Relaxed structures: RbLaF4

Films of RbLaF4 with (11-20) faces were cut to different thicknesses. Each has the bulk's composition, and bare surfaces. Indices refer to the conventional cell of the ordered crystal (R-3m). The in-plane lattice was held at the bulk's, and all atoms relaxed.

The (11-20) surface of RbLaF4 (R-3m), 4.2 Å film, relaxed in LDA (Quantum ESPRESSO):
12
Lattice="7.4975 0 0 -2.2993 6.814 0 0 0 15.076" pbc="T T F"
F 3.489 2.248 6.326
F 1.709 4.566 6.326
Rb -1.15 3.407 6.497
F 5.85 0.708 6.656
F -0.652 6.106 6.656
La 3.749 0 6.962
La 2.599 3.407 8.114
F 0.498 2.699 8.42
F 4.701 4.115 8.42
Rb 0 0 8.579
F 2.859 1.159 8.75
F 2.34 5.655 8.75

The (11-20) surface of RbLaF4 (R-3m), 6.2 Å film, relaxed in LDA (Quantum ESPRESSO):
18
Lattice="7.4975 0 0 -2.2993 6.814 0 0 0 17.152" pbc="T T F"
F 5.835 0.683 6.268
F -0.636 6.131 6.268
Rb -1.15 3.407 6.53
La 3.749 0 6.62
F 3.561 2.327 6.665
F 1.637 4.487 6.665
Rb 0 0 8.576
F 2.687 0.802 8.576
F 0.424 2.671 8.576
La 2.599 3.407 8.576
F 4.774 4.143 8.576
F 2.512 6.012 8.576
La 3.749 0 10.532
F 3.561 2.327 10.487
F 1.637 4.487 10.487
Rb -1.15 3.407 10.622
F 5.835 0.683 10.884
F -0.636 6.131 10.884

The (11-20) surface of RbLaF4 (R-3m), 8.3 Å film, relaxed in LDA (Quantum ESPRESSO):
24
Lattice="7.4975 0 0 -2.2993 6.814 0 0 0 19.228" pbc="T T F"
F 5.835 0.684 6.374
F -0.637 6.13 6.374
Rb -1.15 3.407 6.503
F 3.518 2.315 6.552
F 1.681 4.499 6.552
La 3.749 0 6.741
La 2.599 3.407 8.427
Rb 0 0 8.504
F 0.443 2.691 8.517
F 4.755 4.123 8.517
F 2.785 0.918 8.68
F 2.413 5.896 8.68
F 3.563 2.489 10.548
F 1.636 4.325 10.548
F 5.905 0.716 10.711
Rb -1.15 3.407 10.723
F -0.707 6.098 10.711
La 3.749 0 10.801
La 2.599 3.407 12.487
Rb 0 0 12.725
F 2.83 1.092 12.676
F 2.368 5.722 12.676
F 0.513 2.723 12.854
F 4.685 4.091 12.854
